Relaxed structures: ReO2F3

In ReO2F3, one Re atom in 8 was replaced by Mo, Tc or W. All runs used one cell of 48 atoms, in which the atoms and the lattice relaxed.

ReO2F3 (P21/c), relaxed in r2SCAN+rVV10:
{"group": "P2_1/c", "cell": {"a": 5.363, "b": 4.815, "c": 12.338, "beta": 99.04}, "sites": [["F", "4e", 0.0446, 0.5404, 0.7125], ["F", "4e", 0.1331, 0.0999, 0.6097], ["F", "4e", 0.4037, 0.6197, 0.2883], ["O", "4e", 0.2445, 0.5882, 0.4827], ["O", "4e", 0.3432, 0.0716, 0.4024], ["Re", "4e", 0.1813, 0.7209, 0.8682]]}

ReO2F3 (P21/c), relaxed in rVV10:
{"group": "P2_1/c", "cell": {"a": 5.425, "b": 4.893, "c": 12.554, "beta": 98.96}, "sites": [["F", "4e", 0.046, 0.5406, 0.7127], ["F", "4e", 0.1327, 0.0996, 0.609], ["F", "4e", 0.4061, 0.6202, 0.2881], ["O", "4e", 0.2449, 0.5848, 0.4812], ["O", "4e", 0.3453, 0.0694, 0.4031], ["Re", "4e", 0.1819, 0.7214, 0.8678]]}

Mo substituting for Re in ReO2F3 (P21/c), 1 in 8, spin-polarized, relaxed in r2SCAN+rVV10:
48
Lattice="-5.3792 4.8662 -0.007 -5.3554 -4.8376 0.0087 3.443 -0.0276 12.1542" pbc="T T T"
O -6.704 0.439 0.201
O -1.325 0.404 0.206
O -7.384 -2.105 1.164
O -2.001 -2.095 1.181
F -4.848 -2.922 1.332
F -4.851 1.925 1.333
Re -1.221 1.332 1.595
Re -6.585 1.36 1.593
F -5.543 -0.195 2.579
F -0.172 -0.203 2.581
F -7.936 0.601 2.57
F -2.573 0.572 2.566
F -6.154 -2.618 3.485
F -3.756 -1.827 3.491
F -6.152 2.234 3.489
F -3.759 3.029 3.483
Re -5.102 -1.064 4.47
Re -5.107 3.784 4.467
F -6.834 -0.494 4.741
F -1.46 -0.514 4.744
O -4.291 -4.504 4.896
O -4.306 0.345 4.892
O -4.98 -1.99 5.859
O -4.974 2.863 5.858
O -2.322 -2.844 6.261
O -2.284 1.984 6.304
O -3.004 -0.341 7.276
O -3.001 4.531 7.254
F -0.464 0.419 7.398
F -5.847 0.535 7.399
Re -2.196 -3.746 7.665
Re -2.173 1.053 7.691
F -3.551 -2.981 8.631
F -1.141 -2.225 8.649
F -3.503 1.845 8.667
F -1.064 2.497 8.702
F 0.644 -0.601 9.599
F -4.752 -0.489 9.571
F -1.754 0.156 9.593
F -7.159 0.27 9.577
Mo -6.124 -1.231 10.542
Re -0.707 -1.373 10.566
F -2.437 -1.951 10.828
F -2.494 2.997 10.803
O -5.304 2.066 10.957
O 0.111 2.091 11.017
O -5.882 -0.52 12.046
O -0.574 -0.474 11.971

Mo substituting for Re in ReO2F3 (P21/c), 1 in 8, spin-polarized, relaxed in rVV10:
48
Lattice="-5.4507 4.939 0.0013 -5.4178 -4.9003 0.0183 3.4657 -0.0324 12.3548" pbc="T T T"
O -6.794 0.428 0.225
O -1.352 0.374 0.219
O -7.528 -2.165 1.157
O -2.046 -2.136 1.186
F -4.938 -2.937 1.345
F -4.927 1.969 1.36
Re -1.259 1.335 1.617
Re -6.682 1.38 1.629
F -5.615 -0.194 2.629
F -0.175 -0.2 2.621
F -8.06 0.608 2.615
F -2.631 0.558 2.601
F -6.272 -2.646 3.534
F -3.814 -1.864 3.549
F -6.256 2.27 3.555
F -3.813 3.07 3.55
Re -5.177 -1.081 4.546
Re -5.184 3.834 4.551
F -6.928 -0.487 4.838
F -1.488 -0.518 4.833
O -4.342 -4.574 4.996
O -4.354 0.337 4.989
O -5.057 -2.04 5.944
O -5.047 2.888 5.955
O -2.367 -2.868 6.412
O -2.33 2.039 6.434
O -3.067 -0.328 7.394
O -3.078 4.594 7.374
F -0.487 0.427 7.514
F -5.938 0.533 7.523
Re -2.239 -3.812 7.821
Re -2.218 1.077 7.832
F -3.613 -3.035 8.806
F -1.152 -2.251 8.807
F -3.571 1.878 8.824
F -1.078 2.541 8.859
F -4.797 -0.519 9.728
F -7.257 0.265 9.742
F 0.661 -0.602 9.753
F -1.793 0.166 9.755
Re -0.712 -1.384 10.736
Mo -6.169 -1.269 10.74
F -2.462 -1.983 11.031
F -2.495 2.999 11.006
O -5.356 2.12 11.162
O 0.155 2.203 11.317
O -0.581 -0.445 12.148
O -5.989 -0.403 12.221

W substituting for Re in ReO2F3 (P21/c), 1 in 8, spin-polarized, relaxed in r2SCAN+rVV10:
48
Lattice="-5.3772 4.86 -0.0104 -5.357 -4.8364 0.0039 3.4516 -0.0251 12.1789" pbc="T T T"
O -6.692 0.436 0.203
O -1.331 0.415 0.21
O -7.367 -2.092 1.182
O -1.998 -2.092 1.183
F -4.84 -2.926 1.338
F -4.846 1.92 1.346
Re -1.214 1.334 1.604
Re -6.581 1.357 1.595
F -5.539 -0.198 2.587
F -0.17 -0.205 2.592
F -7.932 0.599 2.572
F -2.567 0.577 2.577
F -6.144 -2.619 3.497
F -3.748 -1.825 3.501
F -6.152 2.234 3.495
F -3.753 3.023 3.492
Re -5.099 -1.065 4.475
Re -5.103 3.779 4.471
F -6.832 -0.495 4.749
F -1.457 -0.508 4.757
O -4.289 -4.502 4.9
O -4.304 0.346 4.898
O -4.978 -1.989 5.867
O -4.973 2.859 5.864
O -2.319 -2.848 6.255
O -2.288 1.977 6.314
O -2.998 -0.354 7.275
O -2.989 4.526 7.269
F -0.459 0.432 7.415
F -5.838 0.532 7.408
Re -2.189 -3.738 7.665
Re -2.178 1.042 7.698
F -3.544 -2.978 8.635
F -1.139 -2.227 8.656
F -3.508 1.831 8.674
F -1.077 2.526 8.704
F 0.648 -0.6 9.608
F -4.73 -0.51 9.575
F -1.747 0.165 9.598
F -7.149 0.254 9.591
W -6.12 -1.252 10.538
Re -0.7 -1.37 10.58
F -2.431 -1.944 10.835
F -2.491 2.969 10.822
O -5.297 2.062 10.963
O 0.115 2.093 11.056
O -0.566 -0.475 11.986
O -5.879 -0.509 12.064

W substituting for Re in ReO2F3 (P21/c), 1 in 8, spin-polarized, relaxed in rVV10:
48
Lattice="-5.4396 4.9321 -0.008 -5.4191 -4.9081 0.002 3.4909 -0.0198 12.3947" pbc="T T T"
O -6.774 0.426 0.227
O -1.347 0.404 0.229
O -7.476 -2.137 1.186
O -2.036 -2.131 1.189
F -4.904 -2.953 1.35
F -4.906 1.961 1.365
Re -6.664 1.378 1.629
Re -1.234 1.352 1.635
F -5.598 -0.198 2.636
F -0.163 -0.203 2.638
F -8.04 0.612 2.62
F -2.611 0.583 2.622
F -6.23 -2.655 3.551
F -3.782 -1.852 3.559
F -6.236 2.271 3.556
F -3.787 3.069 3.556
Re -5.158 -1.083 4.55
Re -5.162 3.834 4.55
F -6.913 -0.497 4.842
F -1.477 -0.509 4.849
O -4.331 -4.579 4.997
O -4.344 0.341 4.995
O -5.035 -2.037 5.952
O -5.032 2.886 5.955
O -2.358 -2.872 6.402
O -2.326 2.028 6.444
O -3.05 -0.347 7.392
O -3.041 4.597 7.393
F -0.471 0.443 7.534
F -5.908 0.536 7.526
Re -2.221 -3.801 7.818
Re -2.214 1.062 7.839
F -3.599 -3.036 8.808
F -1.145 -2.253 8.813
F -3.567 1.858 8.834
F -1.087 2.58 8.857
F -4.761 -0.546 9.724
F 0.675 -0.61 9.761
F -1.771 0.179 9.761
F -7.226 0.254 9.753
W -6.163 -1.298 10.714
Re -0.696 -1.383 10.755
F -2.451 -1.968 11.039
F -2.499 2.991 11.02
O -5.337 2.109 11.169
O 0.146 2.18 11.329
O -5.959 -0.435 12.237
O -0.557 -0.448 12.166
